Crystal record: WMoCrC3 (P3m1)

The starting structure is that of MoC (P-6m2), with 1/3 of the Mo replaced by W and 1/3 of the Mo replaced by Cr in one ordered arrangement.

How was it computed?
r2SCAN: meta-GGA DFT (our DFT code), gave the structure
PBEsol: plane-wave DFT (our DFT code), relaxed for itself
MACE-MPA-0: machine-learned potential, relaxed for itself

Computing times, on virtual CPUs of a shared Intel Xeon server
Method | k-points | One run
r2SCAN (our DFT code) | 16×16×5 | 67 s on 1 CPU
r2SCAN (VASP) | 16×16×5 | not given
PBEsol (our DFT code) | 16×16×5 | 59 s on 1 CPU
r2SCAN+rVV10 (our DFT code) | 16×16×5 | 62 s on 1 CPU
HSE06 (our DFT code) | 15×15×5 | 62 s on 6 CPUs
HSEsol (our DFT code) | 15×15×5 | 58 s on 6 CPUs
MACE-MPA-0 | n/a | under 1 s on 1 CPU
One run is the wall time to compute the 6-atom cell from scratch, at fixed geometry with those k-points, plus any analysis of its bands, orbitals and charges, which differs between methods.

The properties listed below are for a state with no moment on Cr. The formation energy's elemental references include diamond-cubic C. The density of states is a broadened average over interpolated bands, and can be 20% or more from the value at the Fermi level itself.

Where are the atoms?
The crystal is trigonal, P3m1 (No. 156), with a = 2.860 Å, c = 8.231 Å. Its sites are C 1b (1/3, 2/3, 0.153), 1b (1/3, 2/3, 0.500), 1b (1/3, 2/3, 0.847); Cr 1a (0, 0, 0.000); Mo 1a (0, 0, 0.673); W 1a (0, 0, 0.327).

What does the calculation predict?
Property | Method and value
Formation energy (eV/atom) | r2SCAN gives −0.087, PBEsol gives −0.152, MACE-MPA-0 gives −0.001
Volume per atom (Å³) | r2SCAN gives 9.72, PBEsol gives 9.57, MACE-MPA-0 gives 9.75
Bulk modulus (GPa) | PBEsol gives 377, MACE-MPA-0 gives 345
Density of states at E_F (states/eV per atom) | r2SCAN gives 0.21, PBEsol gives 0.22
Shear modulus (GPa) | PBEsol gives 260, MACE-MPA-0 gives 156
Debye temperature from elasticity (K) | PBEsol gives 767, MACE-MPA-0 gives 601
Highest phonon at Γ (cm⁻¹) | PBEsol gives 736, MACE-MPA-0 gives 597

It has no band gap in r2SCAN, and the states at the Fermi level are mainly Cr d and Mo d. It has none in HSE06 or HSEsol either.

What is known of its stability?
At 0 K, PBEsol finds no imaginary vibration at the zone centre.